BaSrIn2 (P4/mmm)

This crystal was modelled from BaSrZn2 (P4/mmm) by replacing Zn by In.

Our DFT code relaxed the cell in r2SCAN, with our DFT code's soft PAW datasets, plane waves to 500 eV, Gaussian smearing of 0.1 eV. A copy was also relaxed with PBEsol (our DFT code).

Computing times, on virtual CPUs of a shared AMD EPYC server
Method | k-points | One run
r2SCAN (our DFT code) | 9×9×5 | 42 s on 1 CPU
PBEsol (our DFT code) | 9×9×5 | 17 s on 1 CPU
rSCAN (GPAW) | 9×9×5 | not given
rMS-RPBEl (VASP) | 9×9×5 | not given
HSE06 (our DFT code) | 7×7×4 | 79 s on 2 CPUs
One run is the wall time to compute the 4-atom cell from scratch, at fixed geometry with those k-points, plus any analysis of its bands, orbitals and charges, which differs between methods.

A machine-learned potential finds that this structure, once disturbed, distorts and gains at least 13 meV per atom. The plasma energy is the unscreened one, from the bands' slopes on the Fermi surface, which was sampled on a fine grid of its own, and not on the k-mesh. It is not the plasmon's energy, which is shifted by transitions between bands. Among metals that have been measured, Drude fits to optical data mostly come within 10% of such values for simple and noble metals. They are up to about 40% lower for transition metals and their compounds, and lower still for strongly correlated ones. The mean over directions is a root mean square, and can be far from the value in any one direction: here the values in the basal plane and along c differ by a factor of up to 1.7. The product ρλ of resistivity and mean free path follows from the Fermi surface alone, which was sampled on a fine grid of its own, and not on the k-mesh. It assumes one mean free path λ for all electrons, and gives neither ρ nor λ by itself. The smaller it is, the less resistivity a thin film's or wire's surfaces add. As a guide to real films it is rough: among metals that have been measured, fits to resistivity against thickness match it for some, and are larger for most, at times tenfold. The mean over directions is a harmonic one, and can be far from the value in any one direction: here the values in the basal plane and along c differ by a factor of up to 3.1.

The crystal is tetragonal (P4/mmm). Its primitive cell in extended XYZ format, in Å:
4
Lattice="4.2079 0 0 0 4.2079 0 0 0 8.1543" pbc="T T T"
In 2.104 2.104 2.314
In 2.104 2.104 5.84
Sr 0 0 4.077
Ba 0 0 0

Method | Formation energy (eV/atom) | Volume per atom (Å³) | Drude plasma energy (mean over directions), in eV | Resistivity times mean free path, ρλ (mean over directions), in 10⁻¹⁶ Ω m²
r2SCAN | −0.542 | 36.10 | 4.47 | 19.2
PBEsol | −0.450 | 34.21 | 4.35 | 18.4

It has no band gap in r2SCAN. It has none in HSE06 either.

At 0 K, PBEsol finds no imaginary vibration at the zone centre, though the machine-learned potential PET-MAD-S 1.6 finds it unstable, with imaginary vibration in a supercell of 16 atoms (down to 26i cm⁻¹).